Relaxed structures: PtNiZn2

Films of PtNiZn2 with (110) faces were cut to different thicknesses. Each has the bulk's composition, and bare surfaces. Indices refer to the conventional cell of the ordered crystal (Pmmm). On the tetragonal axes of the simpler crystal in which Ni and Pt aren't told apart, (110) is of the type {101}. The in-plane lattice was held at the bulk's, and all atoms relaxed.

PtNiZn2 (Pmmm), relaxed in PBEsol:
{"group": "Pmmm", "cell": {"a": 2.777, "b": 3.353, "c": 5.489}, "sites": [["Ni", "1a", 0, 0, 0], ["Pt", "1c", 0, 0, 0.5], ["Zn", "2t", 0.5, 0.5, 0.2335]]}

The (110) surface of PtNiZn2 (Pmmm), 4.3 Å film, relaxed in PBEsol:
8
Lattice="5.4887 0 0 0 4.3537 0 0 0 15.1395" pbc="T T F"
Zn 1.334 0.611 6.31
Zn 4.155 0.611 6.31
Pt 2.744 2.788 6.627
Ni 0 2.788 6.788
Ni 0 0.612 8.351
Pt 2.744 0.612 8.513
Zn 1.334 2.788 8.83
Zn 4.155 2.788 8.83

The (110) surface of PtNiZn2 (Pmmm), 6.4 Å film, relaxed in PBEsol:
12
Lattice="5.4887 0 0 0 4.3537 0 0 0 17.2789" pbc="T T F"
Zn 1.313 0.498 6.418
Zn 4.176 0.498 6.418
Ni 0 2.654 6.628
Pt 2.744 2.697 6.563
Ni 0 0.815 8.639
Pt 2.744 0.815 8.639
Zn 1.291 2.992 8.639
Zn 4.198 2.992 8.639
Ni 0 3.33 10.651
Pt 2.744 3.287 10.716
Zn 1.313 1.133 10.861
Zn 4.176 1.133 10.861

The (110) surface of PtNiZn2 (Pmmm), 8.6 Å film, relaxed in PBEsol:
16
Lattice="5.4887 0 0 0 4.3537 0 0 0 19.4184" pbc="T T F"
Zn 1.32 0.582 6.355
Zn 4.168 0.582 6.355
Pt 2.744 2.779 6.614
Ni 0 2.753 6.681
Ni 0 0.843 8.528
Pt 2.744 0.82 8.59
Zn 1.282 3.034 8.728
Zn 4.207 3.034 8.728
Zn 1.282 1.181 10.69
Zn 4.207 1.181 10.69
Pt 2.744 3.395 10.829
Ni 0 3.372 10.891
Ni 0 1.463 12.737
Pt 2.744 1.436 12.804
Zn 1.32 3.633 13.064
Zn 4.168 3.633 13.064

The (110) surface of PtNiZn2 (Pmmm), 10.7 Å film, relaxed in PBEsol:
20
Lattice="5.4887 0 0 0 4.3537 0 0 0 21.5579" pbc="T T F"
Zn 1.315 0.486 6.401
Zn 4.173 0.486 6.401
Ni 0 2.65 6.64
Pt 2.744 2.68 6.576
Ni 0 0.827 8.607
Pt 2.744 0.817 8.641
Zn 1.284 3.017 8.667
Zn 4.205 3.017 8.667
Zn 1.278 1.223 10.779
Zn 4.211 1.223 10.779
Ni 0 3.4 10.779
Pt 2.744 3.4 10.779
Pt 2.744 1.629 12.917
Zn 1.284 3.783 12.891
Zn 4.205 3.783 12.891
Ni 0 1.619 12.951
Ni 0 4.149 14.918
Pt 2.744 4.12 14.982
Zn 1.315 1.96 15.157
Zn 4.173 1.96 15.157
